Relaxed structures: ZrO2

Biaxial strain was applied to ZrO2 in the (010) plane. Positive strain is tensile. The atoms and the rest of the lattice relaxed, so that the only stress is the imposed one.

ZrO2 (Pca21), -3% biaxial strain in the (010) plane, relaxed in HSE06 (VASP):
{"group": "Pca2_1", "cell": {"a": 5.111, "b": 5.167, "c": 4.934}, "sites": [["O", "4a", 0.1256, 0.4226, 0.3666], ["O", "4a", 0.2383, 0.9628, 0.7474], ["Zr", "4a", 0.029, 0.2338, 0.9948]]}

ZrO2 (Pca21), -3% biaxial strain in the (010) plane, relaxed in PBEsol (VASP):
{"group": "Pca2_1", "cell": {"a": 5.101, "b": 5.168, "c": 4.921}, "sites": [["O", "4a", 0.1211, 0.4186, 0.3712], ["O", "4a", 0.2396, 0.9617, 0.7457], ["Zr", "4a", 0.0293, 0.2334, 0.992]]}

ZrO2 (Pca21), -3% biaxial strain in the (010) plane, relaxed in r2SCAN (VASP):
{"group": "Pca2_1", "cell": {"a": 5.129, "b": 5.184, "c": 4.947}, "sites": [["O", "4a", 0.1233, 0.4207, 0.3694], ["O", "4a", 0.2385, 0.962, 0.7462], ["Zr", "4a", 0.0288, 0.2337, 0.9933]]}

ZrO2 (Pca21), -1.5% biaxial strain in the (010) plane, relaxed in HSE06 (VASP):
{"group": "Pca2_1", "cell": {"a": 5.19, "b": 5.114, "c": 5.01}, "sites": [["O", "4a", 0.1324, 0.4291, 0.3599], ["O", "4a", 0.2341, 0.9634, 0.7507], ["Zr", "4a", 0.0298, 0.2338, 0.9984]]}

ZrO2 (Pca21), -1.5% biaxial strain in the (010) plane, relaxed in PBEsol (VASP):
{"group": "Pca2_1", "cell": {"a": 5.179, "b": 5.11, "c": 4.997}, "sites": [["O", "4a", 0.1287, 0.4253, 0.3637], ["O", "4a", 0.2361, 0.9614, 0.7495], ["Zr", "4a", 0.0303, 0.233, 0.9957]]}

ZrO2 (Pca21), -1.5% biaxial strain in the (010) plane, relaxed in r2SCAN (VASP):
{"group": "Pca2_1", "cell": {"a": 5.209, "b": 5.129, "c": 5.023}, "sites": [["O", "4a", 0.1302, 0.4271, 0.3624], ["O", "4a", 0.2345, 0.9623, 0.7496], ["Zr", "4a", 0.0296, 0.2335, 0.9969]]}

ZrO2 (Pca21), +1.5% biaxial strain in the (010) plane, relaxed in HSE06 (VASP):
{"group": "Pca2_1", "cell": {"a": 5.348, "b": 5.013, "c": 5.162}, "sites": [["O", "4a", 0.1372, 0.4377, 0.354], ["O", "4a", 0.2228, 0.9673, 0.7511], ["Zr", "4a", 0.0325, 0.2341, 0.0038]]}

ZrO2 (Pca21), +1.5% biaxial strain in the (010) plane, relaxed in PBEsol (VASP):
{"group": "Pca2_1", "cell": {"a": 5.337, "b": 5.0, "c": 5.15}, "sites": [["O", "4a", 0.1349, 0.4331, 0.3575], ["O", "4a", 0.2278, 0.9627, 0.7509], ["Zr", "4a", 0.0326, 0.2326, 0.0004]]}

ZrO2 (Pca21), +1.5% biaxial strain in the (010) plane, relaxed in r2SCAN (VASP):
{"group": "Pca2_1", "cell": {"a": 5.367, "b": 5.026, "c": 5.176}, "sites": [["O", "4a", 0.136, 0.4359, 0.3557], ["O", "4a", 0.2241, 0.9655, 0.7509], ["Zr", "4a", 0.0319, 0.2336, 0.0023]]}

ZrO2 (Pca21), +3% biaxial strain in the (010) plane, relaxed in HSE06 (VASP):
{"group": "Pca2_1", "cell": {"a": 5.427, "b": 4.975, "c": 5.239}, "sites": [["O", "4a", 0.1385, 0.4439, 0.3519], ["O", "4a", 0.2114, 0.974, 0.7482], ["Zr", "4a", 0.0359, 0.2355, 0.0088]]}

ZrO2 (Pca21), +3% biaxial strain in the (010) plane, relaxed in PBEsol (VASP):
{"group": "Pca2_1", "cell": {"a": 5.416, "b": 4.95, "c": 5.226}, "sites": [["O", "4a", 0.1357, 0.4369, 0.3559], ["O", "4a", 0.2211, 0.9655, 0.7497], ["Zr", "4a", 0.0345, 0.2328, 0.0032]]}

ZrO2 (Pca21), +3% biaxial strain in the (010) plane, relaxed in r2SCAN (VASP):
{"group": "Pca2_1", "cell": {"a": 5.447, "b": 4.983, "c": 5.253}, "sites": [["O", "4a", 0.1371, 0.4413, 0.3535], ["O", "4a", 0.2148, 0.9705, 0.7491], ["Zr", "4a", 0.0344, 0.2345, 0.0064]]}

ZrO2 (Pca21), +3% biaxial strain in the (010) plane, other dimensions held, relaxed in HSE06 (VASP):
{"group": "Pca2_1", "cell": {"a": 5.427, "b": 5.061, "c": 5.239}, "sites": [["O", "4a", 0.1411, 0.4492, 0.3486], ["O", "4a", 0.2031, 0.9817, 0.7475], ["Zr", "4a", 0.0365, 0.2382, 0.0127]]}

ZrO2 (Pca21), +3% biaxial strain in the (010) plane, other dimensions held, relaxed in PBEsol (VASP):
{"group": "Pca2_1", "cell": {"a": 5.416, "b": 5.054, "c": 5.226}, "sites": [["O", "4a", 0.1388, 0.4428, 0.3503], ["O", "4a", 0.2146, 0.9724, 0.752], ["Zr", "4a", 0.0331, 0.2356, 0.0066]]}

ZrO2 (Pca21), +3% biaxial strain in the (010) plane, other dimensions held, relaxed in r2SCAN (VASP):
{"group": "Pca2_1", "cell": {"a": 5.447, "b": 5.076, "c": 5.253}, "sites": [["O", "4a", 0.1399, 0.4467, 0.3489], ["O", "4a", 0.2081, 0.9771, 0.7502], ["Zr", "4a", 0.0337, 0.2371, 0.0098]]}
